Computed properties of In2Al3Bi5 (R3m)

In2Al3Bi5 was derived from In2Al3Sb5 (R3m; itself made from AlSb by substitution) by replacing Sb by Bi.

GPAW relaxed the cell in PBE, with GPAW's PBE PAW data sets, plane waves to 550 eV, Gaussian smearing of 0.02 eV. A copy was also relaxed with the machine-learned potential PET-OMat-S.

Computing times, on virtual CPUs of a shared server
Method | k-points | One run
PBE (GPAW) | 7×7×2 | 2.8 min on 6 CPUs
HSE03 (VASP) | 4×4×1 | not given
PET-OMat-S | n/a | under 1 s on 1 CPU
One run is the wall time to compute the 10-atom cell from scratch, at fixed geometry with those k-points, plus any analysis of its bands, orbitals and charges, which differs between methods.

Method | Formation energy (eV/atom) | Volume per atom (Å³) | Bulk modulus (GPa)
PBE | 0.043 | 35.78 | n/a
PET-OMat-S | 0.090 | 36.20 | 34

It has no band gap in PBE.

At 0 K, PET-OMat-S finds no imaginary vibration in a supercell of 40 atoms. In PBE it is unstable against its elements.

The crystal is trigonal (R3m). Its primitive cell in POSCAR format:
In2Al3Bi5
1.0
2.3307 4.0372 -0.0001
4.6617 -0.0002 -0.0001
-2.3306 -1.3455 -19.0108
Al In Bi
3 2 5
Direct
0.5998 0.5998 0.7995
0.7986 0.7986 0.3959
0.401 0.401 0.2031
0.001 0.001 0.0028
0.1997 0.1997 0.599
0.6485 0.6485 0.9456
0.2514 0.2514 0.7542
0.8473 0.8473 0.5419
0.45 0.45 0.3501
0.0526 0.0526 0.1579